Monoclinic KNaYScS4 from first principles

This crystal was derived from K2YScTe4 (P2/m) by replacing 50% of the K by Na in an ordered pattern, then replacing Te by S.

Method
Our DFT code relaxed the cell in r2SCAN, with our DFT code's soft PAW datasets, plane waves to 500 eV, Gaussian smearing of 0.02 eV. That geometry also served for the hybrid HSE06 (VASP). A copy was also relaxed with PBEsol (our DFT code).

Computing times, on virtual CPUs of a shared AMD EPYC server
Method | k-points | One run
r2SCAN (our DFT code) | 4×6×4 | 51 s on 1 CPU
PBEsol (our DFT code) | 4×6×4 | 33 s on 1 CPU
r2SCAN+D3(BJ) (our DFT code) | 4×6×4 | 29 s on 1 CPU
HSE06 (VASP) | 2×4×2 | not given
HISS (our DFT code) | 2×4×2 | 46 s on 1 CPU
One run is the wall time to compute the 8-atom cell from scratch, at fixed geometry with those k-points, plus any analysis of its bands, orbitals and charges, which differs between methods.

The formation energy's elemental references include the S8 molecule.

Structure
The crystal is monoclinic (P2/m). Its primitive cell in POSCAR format:
KNaYScS4
1.0
6.7803 0 -0.0109
0 3.9181 0
-2.268 0 7.0293
Na K Sc Y S
1 1 1 1 4
Direct
0 0 0
0.5 0.5 0
0.5 0 0.5
0 0.5 0.5
0.2449 0 0.7065
0.7551 0 0.2935
0.2712 0.5 0.2935
0.7288 0.5 0.7065

K has 6 S at 3.03 to 3.04 Å; Na has 6 S at 3.08 to 3.11 Å; Y has 6 S at 2.71 to 2.73 Å.

Properties
Band gap (eV): r2SCAN gives 2.31, HSE06 gives 2.99, PBEsol gives 1.80
Formation energy (eV/atom): r2SCAN gives −2.082, PBEsol gives −1.833
Volume per atom (Å³): r2SCAN gives 23.33, PBEsol gives 22.64
Mean static permittivity: r2SCAN gives 16.5, PBEsol gives 17.3
Bulk modulus (GPa): PBEsol gives 50
Harmonic-mean hole mass (m_e): r2SCAN gives 0.55, PBEsol gives 0.50

In r2SCAN the gap is nearly direct; the valence edge is mainly S p; the conduction edge is mainly Sc d and Y d.

Stability
At 0 K, r2SCAN finds no imaginary vibration at the zone centre.